Relaxed structures: ZrCo2

In ZrCo2, every Co atom was replaced by Cr or Mo. Each began in the structure of ZrCo2, and the atoms and the lattice relaxed within its symmetry.

ZrCo2 (Fd-3m), relaxed in r2SCAN+rVV10 (VASP):
{"group": "Fd-3m", "origin": 2, "cell": {"a": 6.821}, "sites": [["Co", "16c", 0, 0, 0], ["Zr", "8b", 0.125, 0.125, 0.625]]}

ZrCr2 (Fd-3m), relaxed in WC (GPAW):
{"group": "Fd-3m", "origin": 2, "cell": {"a": 7.06}, "sites": [["Cr", "16c", 0, 0, 0], ["Zr", "8b", 0.125, 0.125, 0.625]]}

ZrCr2 (Fd-3m), relaxed in r2SCAN+rVV10 (VASP):
{"group": "Fd-3m", "origin": 2, "cell": {"a": 7.078}, "sites": [["Cr", "16c", 0, 0, 0], ["Zr", "8b", 0.125, 0.125, 0.625]]}

ZrMo2 (Fd-3m), relaxed in WC (GPAW):
{"group": "Fd-3m", "origin": 2, "cell": {"a": 7.542}, "sites": [["Mo", "16c", 0, 0, 0], ["Zr", "8b", 0.125, 0.125, 0.625]]}

ZrMo2 (Fd-3m), relaxed in r2SCAN+rVV10 (VASP):
{"group": "Fd-3m", "origin": 2, "cell": {"a": 7.585}, "sites": [["Mo", "16c", 0, 0, 0], ["Zr", "8b", 0.125, 0.125, 0.625]]}

ZrMo2 (Fd-3m), held on the lattice of ZrCo2, relaxed in r2SCAN (VASP):
{"group": "Fd-3m", "origin": 2, "cell": {"a": 6.839}, "sites": [["Mo", "16c", 0, 0, 0], ["Zr", "8b", 0.125, 0.125, 0.625]]}

ZrMo2 (Fd-3m), held on the lattice of ZrCo2, relaxed in PBEsol (VASP):
{"group": "Fd-3m", "origin": 2, "cell": {"a": 6.799}, "sites": [["Mo", "16c", 0, 0, 0], ["Zr", "8b", 0.125, 0.125, 0.625]]}

ZrMo2 (Fd-3m), held on the lattice of ZrCo2, relaxed in WC (GPAW):
{"group": "Fd-3m", "origin": 2, "cell": {"a": 6.82}, "sites": [["Mo", "16c", 0, 0, 0], ["Zr", "8b", 0.125, 0.125, 0.625]]}

ZrMo2 (Fd-3m), held on the lattice of ZrCo2, relaxed in r2SCAN+rVV10 (VASP):
{"group": "Fd-3m", "origin": 2, "cell": {"a": 6.821}, "sites": [["Mo", "16c", 0, 0, 0], ["Zr", "8b", 0.125, 0.125, 0.625]]}

ZrMo2 (Fd-3m), held on the lattice of ZrCo2, relaxed in LDA (CP2K):
{"group": "Fd-3m", "origin": 2, "cell": {"a": 6.739}, "sites": [["Mo", "16c", 0, 0, 0], ["Zr", "8b", 0.125, 0.125, 0.625]]}
